Relaxed structures: In2GaAlO6

In In2GaAlO6, every In atom was replaced by Sc or Lu. Each began in the structure of In2GaAlO6, and the atoms and the lattice relaxed within its symmetry.

Lu2GaAlO6 (R3), relaxed in PBEsol (VASP):
{"group": "R3", "cell": {"a": 5.251, "c": 13.255}, "sites": [["Al", "3a", 0, 0, 0.6484], ["Ga", "3a", 0, 0, 0.146], ["Lu", "3a", 0, 0, 0.3701], ["Lu", "3a", 0, 0, 0.8719], ["O", "9b", 0.007, 0.6044, 0.912], ["O", "9b", 0.0218, 0.4093, 0.4092]]}

Lu2GaAlO6 (R3), held on the lattice of In2GaAlO6, relaxed in PBEsol (VASP):
{"group": "R3", "cell": {"a": 5.209, "c": 13.59}, "sites": [["Al", "3a", 0, 0, 0.6489], ["Ga", "3a", 0, 0, 0.1464], ["Lu", "3a", 0, 0, 0.3669], ["Lu", "3a", 0, 0, 0.8689], ["O", "9b", 0.007, 0.6055, 0.913], ["O", "9b", 0.0215, 0.4083, 0.4099]]}
